Relaxed structures: In2SbAs

A uniaxial stress strained In2SbAs along [001]. Positive strain is tensile. The atoms and the rest of the lattice relaxed, so that the only stress is the imposed one.

In2SbAs (P-4m2), -1.5% uniaxial strain along [001], relaxed in PBE:
{"group": "P-4m2", "cell": {"a": 4.566, "c": 12.596}, "sites": [["As", "2g", 0, 0.5, 0.616], ["In", "1a", 0, 0, 0], ["In", "1d", 0, 0, 0.5], ["In", "2f", 0.5, 0.5, 0.2676], ["Sb", "2g", 0, 0.5, 0.1336]]}

In2SbAs (P-4m2), +1.5% uniaxial strain along [001], relaxed in PBE:
{"group": "P-4m2", "cell": {"a": 4.519, "c": 12.98}, "sites": [["As", "2g", 0, 0.5, 0.6164], ["In", "1a", 0, 0, 0], ["In", "1d", 0, 0, 0.5], ["In", "2f", 0.5, 0.5, 0.267], ["Sb", "2g", 0, 0.5, 0.1333]]}

In2SbAs (P-4m2), +3% uniaxial strain along [001], relaxed in PBE:
{"group": "P-4m2", "cell": {"a": 4.497, "c": 13.172}, "sites": [["As", "2g", 0, 0.5, 0.6166], ["In", "1a", 0, 0, 0], ["In", "1d", 0, 0, 0.5], ["In", "2f", 0.5, 0.5, 0.2667], ["Sb", "2g", 0, 0.5, 0.1331]]}

In2SbAs (P-4m2), +3% uniaxial strain along [001], other dimensions held, relaxed in PBE:
{"group": "P-4m2", "cell": {"a": 4.542, "c": 13.172}, "sites": [["As", "2g", 0, 0.5, 0.6166], ["In", "1a", 0, 0, 0], ["In", "1d", 0, 0, 0.5], ["In", "2f", 0.5, 0.5, 0.2667], ["Sb", "2g", 0, 0.5, 0.1331]]}
